Crystal record: NbNi2 (Cmcm)

The starting structure is a calculated one from the Alexandria database (agm002112298).

Our DFT code relaxed the cell in r2SCAN, with our DFT code's soft PAW datasets, plane waves to 500 eV, Gaussian smearing of 0.1 eV. A copy was also relaxed with PBEsol (our DFT code).

Computing times, on virtual CPUs of a shared Intel Xeon server
Method | k-points | One run
r2SCAN (our DFT code) | 9×9×8 | 1.8 min on 1 CPU
PBEsol (our DFT code) | 9×9×8 | 78 s on 1 CPU
rSCAN (VASP) | 9×9×8 | not given
HSE06 (our DFT code) | 7×7×7 | 74 s on 4 CPUs
One run is the wall time to compute the 6-atom cell from scratch, at fixed geometry with those k-points, plus any analysis of its bands, orbitals and charges, which differs between methods.

The properties listed below are for a state with no moment on Ni. The plasma energy is the unscreened one, from the bands' slopes on the Fermi surface, which was sampled on a fine grid of its own, and not on the k-mesh. It is not the plasmon's energy, which is shifted by transitions between bands. Among metals that have been measured, Drude fits to optical data mostly come within 10% of such values for simple and noble metals. They are up to about 40% lower for transition metals and their compounds, and lower still for strongly correlated ones. The mean over directions is a root mean square. The resistivity is only the part that phonons cause in a perfect, ordered crystal, by the Boltzmann equation with harmonic phonons and no thermal expansion. In tests, half of 74 compounds measured 1.1 to 2 times r2SCAN's value, or 1.2 to 2.1 times PBEsol's, in part from their defects. A quarter measured more, carbides often several times as much, and a few about a third less than was computed. The mean over directions is the inverse of the mean conductivity, and is near a polycrystal's value.

The crystal is orthorhombic, Cmcm (No. 63), with a = 7.802 Å, b = 4.489 Å, c = 4.445 Å. Its sites are Ni 8g (0.168, 0.280, 1/4); Nb 4c (0, 0.237, 3/4).

At 0 K, r2SCAN finds no imaginary vibration in a supercell of 162 atoms.

Method | Formation energy (eV/atom) | Volume per atom (Å³) | Resistivity from phonons at 300 K (mean over directions), in μΩ cm | Drude plasma energy (mean over directions), in eV
r2SCAN | −0.232 | 12.97 | 22.2 | 4.09
PBEsol | −0.267 | 12.79 | 24.3 | 4.04

It has no band gap in r2SCAN, and the states at the Fermi level are mainly Nb d and Ni d. It has none in HSE06 either.